Relaxed structures: C6H2B2Cl2Se4

Biaxial strain was applied to C6H2B2Cl2Se4 in the (001) plane. Positive strain is tensile. The atoms and the rest of the lattice relaxed, so that the only stress is the imposed one.

C6H2B2Cl2Se4 (P-1), relaxed in rVV10:
{"group": "P-1", "cell": {"a": 4.104, "b": 7.335, "c": 10.178, "alpha": 82.68, "beta": 86.35, "gamma": 80.73}, "sites": [["B", "2i", 0.2458, 0.7262, 0.3024], ["C", "2i", 0.0444, 0.4908, 0.1361], ["C", "2i", 0.0738, 0.6547, 0.9129], ["C", "2i", 0.1166, 0.646, 0.0489], ["Cl", "2i", 0.3394, 0.8373, 0.4351], ["H", "2i", 0.1317, 0.7743, 0.8455], ["Se", "2i", 0.1112, 0.481, 0.3228], ["Se", "2i", 0.2625, 0.8474, 0.1211]]}

C6H2B2Cl2Se4 (P-1), -1% biaxial strain in the (001) plane, relaxed in r2SCAN+D3(BJ):
{"group": "P-1", "cell": {"a": 4.063, "b": 7.234, "c": 10.521, "alpha": 82.91, "beta": 88.42, "gamma": 81.42}, "sites": [["B", "2i", 0.2476, 0.7217, 0.2963], ["C", "2i", 0.0406, 0.4893, 0.1318], ["C", "2i", 0.082, 0.6553, 0.9187], ["C", "2i", 0.1213, 0.6452, 0.0504], ["Cl", "2i", 0.3427, 0.8295, 0.4272], ["H", "2i", 0.1467, 0.7751, 0.856], ["Se", "2i", 0.1014, 0.4785, 0.3111], ["Se", "2i", 0.2728, 0.8434, 0.1236]]}

C6H2B2Cl2Se4 (P-1), -1% biaxial strain in the (001) plane, relaxed in rVV10:
{"group": "P-1", "cell": {"a": 4.062, "b": 7.265, "c": 10.295, "alpha": 82.45, "beta": 87.25, "gamma": 80.77}, "sites": [["B", "2i", 0.2458, 0.7256, 0.3015], ["C", "2i", 0.0425, 0.4899, 0.1351], ["C", "2i", 0.0782, 0.6559, 0.9145], ["C", "2i", 0.119, 0.6464, 0.0495], ["Cl", "2i", 0.3381, 0.8369, 0.4338], ["H", "2i", 0.1398, 0.7764, 0.8484], ["Se", "2i", 0.1066, 0.4788, 0.3204], ["Se", "2i", 0.2671, 0.8484, 0.1223]]}

C6H2B2Cl2Se4 (P-1), -2% biaxial strain in the (001) plane, relaxed in r2SCAN+D3(BJ):
{"group": "P-1", "cell": {"a": 4.021, "b": 7.16, "c": 10.644, "alpha": 82.67, "beta": 89.16, "gamma": 81.4}, "sites": [["B", "2i", 0.249, 0.7197, 0.2954], ["C", "2i", 0.0397, 0.4878, 0.1306], ["C", "2i", 0.0854, 0.657, 0.9205], ["C", "2i", 0.1235, 0.6455, 0.051], ["Cl", "2i", 0.3433, 0.8268, 0.426], ["H", "2i", 0.1529, 0.7781, 0.8592], ["Se", "2i", 0.0994, 0.4746, 0.3083], ["Se", "2i", 0.277, 0.8442, 0.1251]]}

C6H2B2Cl2Se4 (P-1), -2% biaxial strain in the (001) plane, relaxed in rVV10:
{"group": "P-1", "cell": {"a": 4.02, "b": 7.191, "c": 10.426, "alpha": 82.18, "beta": 88.21, "gamma": 80.75}, "sites": [["B", "2i", 0.2461, 0.7245, 0.3003], ["C", "2i", 0.0408, 0.4888, 0.1339], ["C", "2i", 0.0825, 0.6573, 0.9163], ["C", "2i", 0.1214, 0.6466, 0.0501], ["Cl", "2i", 0.3367, 0.8359, 0.4321], ["H", "2i", 0.1477, 0.7787, 0.8516], ["Se", "2i", 0.1026, 0.4761, 0.3176], ["Se", "2i", 0.2718, 0.8494, 0.1235]]}

C6H2B2Cl2Se4 (P-1), -3% biaxial strain in the (001) plane, relaxed in r2SCAN+D3(BJ):
{"group": "P-1", "cell": {"a": 3.981, "b": 7.087, "c": 10.774, "alpha": 82.54, "beta": 89.73, "gamma": 81.41}, "sites": [["B", "2i", 0.2532, 0.7151, 0.295], ["C", "2i", 0.04, 0.4851, 0.1294], ["C", "2i", 0.0881, 0.6593, 0.9228], ["C", "2i", 0.1263, 0.6452, 0.052], ["Cl", "2i", 0.3479, 0.8204, 0.4255], ["H", "2i", 0.1579, 0.7821, 0.8633], ["Se", "2i", 0.1006, 0.4681, 0.3053], ["Se", "2i", 0.2824, 0.8438, 0.1273]]}

C6H2B2Cl2Se4 (P-1), -3% biaxial strain in the (001) plane, relaxed in rVV10:
{"group": "P-1", "cell": {"a": 3.979, "b": 7.118, "c": 10.557, "alpha": 82.03, "beta": 88.9, "gamma": 80.76}, "sites": [["B", "2i", 0.2483, 0.722, 0.2994], ["C", "2i", 0.0401, 0.487, 0.1326], ["C", "2i", 0.0861, 0.659, 0.9184], ["C", "2i", 0.1241, 0.6467, 0.0508], ["Cl", "2i", 0.3378, 0.8327, 0.4309], ["H", "2i", 0.1545, 0.7816, 0.8552], ["Se", "2i", 0.1012, 0.4717, 0.3145], ["Se", "2i", 0.2768, 0.8498, 0.1251]]}

C6H2B2Cl2Se4 (P-1), -3% biaxial strain in the (001) plane, other dimensions held, relaxed in r2SCAN+D3(BJ):
{"group": "P-1", "cell": {"a": 3.98, "b": 7.088, "c": 10.386, "alpha": 83.26, "beta": 87.83, "gamma": 81.42}, "sites": [["B", "2i", 0.2509, 0.7232, 0.3008], ["C", "2i", 0.0399, 0.4884, 0.1333], ["C", "2i", 0.088, 0.6578, 0.9184], ["C", "2i", 0.1259, 0.6469, 0.0516], ["Cl", "2i", 0.3455, 0.8331, 0.4335], ["H", "2i", 0.1575, 0.7793, 0.8554], ["Se", "2i", 0.1014, 0.4754, 0.3145], ["Se", "2i", 0.2793, 0.8483, 0.127]]}

C6H2B2Cl2Se4 (P-1), -3% biaxial strain in the (001) plane, other dimensions held, relaxed in rVV10:
{"group": "P-1", "cell": {"a": 3.98, "b": 7.118, "c": 10.172, "alpha": 82.93, "beta": 86.41, "gamma": 80.77}, "sites": [["B", "2i", 0.2495, 0.7263, 0.3057], ["C", "2i", 0.0418, 0.4888, 0.1363], ["C", "2i", 0.0846, 0.6584, 0.9144], ["C", "2i", 0.1239, 0.6478, 0.0508], ["Cl", "2i", 0.3425, 0.8393, 0.4396], ["H", "2i", 0.1514, 0.7804, 0.8481], ["Se", "2i", 0.108, 0.4749, 0.3232], ["Se", "2i", 0.2729, 0.8532, 0.1258]]}
